Relaxed structures: BaCuRuAs2

Biaxial strain was applied to BaCuRuAs2 in the (001) plane. Positive strain is tensile. The atoms and the rest of the lattice relaxed, so that the only stress is the imposed one.

BaCuRuAs2 (I-4m2), relaxed in r2SCAN (VASP):
{"group": "I-4m2", "cell": {"a": 4.097, "c": 12.73}, "sites": [["As", "4e", 0, 0, 0.3529], ["Ba", "2a", 0, 0, 0], ["Cu", "2d", 0, 0.5, 0.75], ["Ru", "2c", 0, 0.5, 0.25]]}

BaCuRuAs2 (I-4m2), +0.5% biaxial strain in the (001) plane, relaxed in r2SCAN (VASP):
{"group": "I-4m2", "cell": {"a": 4.117, "c": 12.655}, "sites": [["As", "4e", 0, 0, 0.3526], ["Ba", "2a", 0, 0, 0], ["Cu", "2d", 0, 0.5, 0.75], ["Ru", "2c", 0, 0.5, 0.25]]}

BaCuRuAs2 (I-4m2), +0.5% biaxial strain in the (001) plane, relaxed in PBE (GPAW):
{"group": "I-4m2", "cell": {"a": 4.164, "c": 12.59}, "sites": [["As", "4e", 0, 0, 0.354], ["Ba", "2a", 0, 0, 0], ["Cu", "2d", 0, 0.5, 0.75], ["Ru", "2c", 0, 0.5, 0.25]]}

BaCuRuAs2 (I-4m2), +1% biaxial strain in the (001) plane, relaxed in r2SCAN (VASP):
{"group": "I-4m2", "cell": {"a": 4.137, "c": 12.58}, "sites": [["As", "4e", 0, 0, 0.3523], ["Ba", "2a", 0, 0, 0], ["Cu", "2d", 0, 0.5, 0.75], ["Ru", "2c", 0, 0.5, 0.25]]}

BaCuRuAs2 (I-4m2), +1% biaxial strain in the (001) plane, relaxed in PBE (GPAW):
{"group": "I-4m2", "cell": {"a": 4.185, "c": 12.511}, "sites": [["As", "4e", 0, 0, 0.3537], ["Ba", "2a", 0, 0, 0], ["Cu", "2d", 0, 0.5, 0.75], ["Ru", "2c", 0, 0.5, 0.25]]}

BaCuRuAs2 (I-4m2), +1.5% biaxial strain in the (001) plane, relaxed in r2SCAN (VASP):
{"group": "I-4m2", "cell": {"a": 4.158, "c": 12.508}, "sites": [["As", "4e", 0, 0, 0.352], ["Ba", "2a", 0, 0, 0], ["Cu", "2d", 0, 0.5, 0.75], ["Ru", "2c", 0, 0.5, 0.25]]}

BaCuRuAs2 (I-4m2), +1.5% biaxial strain in the (001) plane, relaxed in PBE (GPAW):
{"group": "I-4m2", "cell": {"a": 4.206, "c": 12.436}, "sites": [["As", "4e", 0, 0, 0.3534], ["Ba", "2a", 0, 0, 0], ["Cu", "2d", 0, 0.5, 0.75], ["Ru", "2c", 0, 0.5, 0.25]]}

BaCuRuAs2 (I-4m2), +1.5% biaxial strain in the (001) plane, other dimensions held, relaxed in r2SCAN (VASP):
{"group": "I-4m2", "cell": {"a": 4.158, "c": 12.731}, "sites": [["As", "4e", 0, 0, 0.3509], ["Ba", "2a", 0, 0, 0], ["Cu", "2d", 0, 0.5, 0.75], ["Ru", "2c", 0, 0.5, 0.25]]}

BaCuRuAs2 (I-4m2), +1.5% biaxial strain in the (001) plane, other dimensions held, relaxed in PBE (GPAW):
{"group": "I-4m2", "cell": {"a": 4.206, "c": 12.664}, "sites": [["As", "4e", 0, 0, 0.3523], ["Ba", "2a", 0, 0, 0], ["Cu", "2d", 0, 0.5, 0.75], ["Ru", "2c", 0, 0.5, 0.25]]}
